Crystal record: V2MnO3F3 (Pmn21)

The starting structure is that of VOF (Pmn21), with the V on one of its sites replaced by Mn.

VASP relaxed the atoms and the lattice in PBE+U, with PBE PAW potentials (O, F, V_pv, Mn_pv), a 520 eV cutoff, Gaussian smearing of 0.05 eV, U = 3.25 eV on V d, U = 3.9 eV on Mn d and 3×5×5 k-points along the computed cell's own vectors. r2SCAN was run once at that geometry, with no U, from the same starting spins. The spins are collinear and spin–orbit coupling is left out, so no moment has an orbital part. An atom's moment is the part within a sphere round it, so the atoms' moments needn't add up to the cell's. In a test, such moments on V to Ni lay typically 0.2 to 0.4 μB from measured ordered moments. In a test, a search of spin orders like the one below ended with antiparallel spins for three in four known antiferromagnets, and with parallel ones for seven in eight ferromagnets.

Computing times, on virtual CPUs of a shared server
Method | k-points | Work | Runs | Total CPU time
PBE+U (VASP) | 3×5×5 | 1 cell of 18 atoms, relaxed | 7 | 7.5 h
r2SCAN (VASP) | 3×5×5 | 1 cell of 18 atoms, fixed geometry | 1 | 62 min
A total includes any relaxation, mostly from another method's geometry, and further runs for band edges, spin states, other properties or references, whose cells and meshes can differ.

A machine-learned potential finds that the relaxed structure, once disturbed, distorts and gains about 7 meV per atom or more. In a metal, r2SCAN tends to overstate moments. The PBE+U formation energy is against the pure elements, each relaxed by the same method but with no U on V or Mn. It includes the fitted corrections of Wang et al. (2021) that the Materials Project uses: −0.687 eV for each O, −0.462 eV for each F, −1.700 eV for each V and −1.668 eV for each Mn. In a test on known compounds, such values lay typically 0.05 eV per atom from measured enthalpies, and over 0.18 in one case of ten. It doesn't show whether the crystal is stable against other compounds.

Net spin moment of the 18-atom cell: PBE+U gives 16.00 μB, r2SCAN gives 16.00 μB
Formation energy: PBE+U gives −2.702 eV/atom
Volume: PBE+U gives 11.77 Å³ per atom

In PBE+U the state given has parallel spins, and no gap or one of under 0.1 eV. Its spins started with sizes of 3 μB on V and 5 μB on Mn. The crystal was first relaxed from a start with parallel spins, and two other patterns of signs were then tried at that geometry. The first state is the one given. The nearest other had antiparallel spins that cancel, and lay 114 meV per atom of Mn or V above it. An order that wasn't tried may lie lower. The relaxation kept the symmetry of the atoms and their starting spins. Any distortions of under 0.02 Å were then averaged out.

The crystal is orthorhombic, Pmn21 (No. 31), with a = 9.350 Å, b = 4.726 Å, c = 4.795 Å. These and the sites are of the conventional cell, and the computed one has 18 atoms.

Element | Site | Position | Spin moment in PBE+U (μB) | Spin moment in r2SCAN (μB)
O | 4b | 0.1799, 0.5593, 0.1928 | −0.10 | −0.08
O | 2a | 0, 0.0906, 0.3338 | −0.15 | −0.11
F | 2a | 0, 0.4786, 0.6871 | 0.01 | 0.03
F | 4b | 0.3291, 0.0388, 0.2939 | 0.02 | 0.03
V | 4b | 0.1691, 0.2766, 0.4754 | 1.76 | 1.72
Mn | 2a | 0, 0.7665, 0.0550 | 4.46 | 4.35